Relaxed structures: Mn3Fe8Co

A uniaxial stress strained Mn3Fe8Co along [1-100]. Positive strain is tensile. Indices refer to the conventional cell of the ordered crystal (R32). On the hexagonal axes of the simpler crystal in which Fe and Co aren't told apart, [1-100] is of the type <11-20>. The atoms and the rest of the lattice relaxed, so that the only stress is the imposed one.

Mn3Fe8Co (R32), -0.75% uniaxial strain along [1-100], relaxed in PBEsol (VASP):
{"group": "C2", "cell": {"a": 7.253, "b": 4.229, "c": 8.097, "beta": 107.37}, "sites": [["Co", "2a", 0, 0.0004, 0], ["Fe", "4c", 0.0832, 0.8327, 0.75], ["Fe", "4c", 0.0833, 0.3325, 0.25], ["Fe", "4c", 0.1665, 0.5004, 0.9998], ["Fe", "4c", 0.2499, 0.8328, 0.2499], ["Mn", "2b", 0, 0.5009, 0.5], ["Mn", "4c", 0.1672, 0.0009, 0.5017]]}

Mn3Fe8Co (R32), -1.5% uniaxial strain along [1-100], relaxed in PBEsol (VASP):
{"group": "C2", "cell": {"a": 7.198, "b": 4.239, "c": 8.102, "beta": 107.23}, "sites": [["Co", "2a", 0, 0.0008, 0], ["Fe", "4c", 0.0832, 0.832, 0.75], ["Fe", "4c", 0.0833, 0.3319, 0.2501], ["Fe", "4c", 0.1665, 0.5007, 0.9998], ["Fe", "4c", 0.2499, 0.8322, 0.2499], ["Mn", "2b", 0, 0.5018, 0.5], ["Mn", "4c", 0.1673, 0.0018, 0.5017]]}

Mn3Fe8Co (R32), -2.25% uniaxial strain along [1-100], relaxed in PBEsol (VASP):
{"group": "C2", "cell": {"a": 7.143, "b": 4.249, "c": 8.106, "beta": 107.08}, "sites": [["Co", "2a", 0, 0.0012, 0], ["Fe", "4c", 0.0831, 0.8314, 0.75], ["Fe", "4c", 0.0833, 0.3313, 0.2501], ["Fe", "4c", 0.1664, 0.5011, 0.9998], ["Fe", "4c", 0.2498, 0.8315, 0.2498], ["Mn", "2b", 0, 0.5026, 0.5], ["Mn", "4c", 0.1673, 0.0028, 0.5017]]}

Mn3Fe8Co (R32), -2.25% uniaxial strain along [1-100], other dimensions held, relaxed in PBEsol (VASP):
{"group": "C2", "cell": {"a": 7.143, "b": 4.219, "c": 8.077, "beta": 107.15}, "sites": [["Co", "2a", 0, 0.001, 0], ["Fe", "4c", 0.0832, 0.8318, 0.75], ["Fe", "4c", 0.0833, 0.3317, 0.25], ["Fe", "4c", 0.1664, 0.5009, 0.9998], ["Fe", "4c", 0.2498, 0.832, 0.2498], ["Mn", "2b", 0, 0.5021, 0.5], ["Mn", "4c", 0.1673, 0.0022, 0.5017]]}
